Sr4Ca4MgAg3 (P1)

This crystal was derived from SrCaAg (C2/m) by replacing 25% of the Ag by Mg in an ordered pattern.

Structure relaxed by r2SCAN in the program VASP. Relaxed separately: PBEsol (VASP) and the machine-learned potential PET-OMat-S.

Computing times, on virtual CPUs of a shared Intel Xeon server
Method | k-points | One run
r2SCAN (VASP) | 6×5×5 | 4.1 min on 16 CPUs
PBEsol (VASP) | 6×5×5 | 3.2 min on 8 CPUs
PET-OMat-S | n/a | under 1 s on 1 CPU
One run is the wall time to compute the 12-atom cell from scratch, at fixed geometry with those k-points, plus any analysis of its bands, orbitals and charges, which differs between methods.

The density of states is a broadened average over interpolated bands, and can be 20% or more from the value at the Fermi level itself.

The crystal is triclinic (P1). Its primitive cell in extended XYZ format, in Å:
12
Lattice="-6.4584 -2.3464 0.0063 -1.3824 2.3338 -7.3199 -0.0149 -9.3454 -0.0005" pbc="T T T"
Ca -1.868 -6.951 -0.676
Ca -2.001 -2.398 -0.634
Ca -5.981 -2.522 -6.705
Ca -5.895 -6.845 -6.815
Sr -2.115 -6.931 -4.764
Sr -2.167 -2.426 -4.689
Sr -5.717 -2.471 -2.475
Sr -5.676 -6.885 -2.582
Mg -4.753 -0.013 -4.796
Ag -4.656 -4.678 -4.913
Ag -3.145 -9.335 -2.435
Ag -3.159 -4.693 -2.401

Formation energy (eV/atom): r2SCAN gives −0.148, PBEsol gives −0.148, PET-OMat-S gives −0.177
Volume per atom (Å³): r2SCAN gives 36.80, PBEsol gives 34.90, PET-OMat-S gives 36.82
Bulk modulus (GPa): PET-OMat-S gives 21
Density of states within 0.4 eV of E_F (states/eV per atom): r2SCAN gives 0.85, PBEsol gives 0.89

It has no band gap in r2SCAN.

At 0 K, PET-OMat-S finds no imaginary vibration in a supercell of 48 atoms.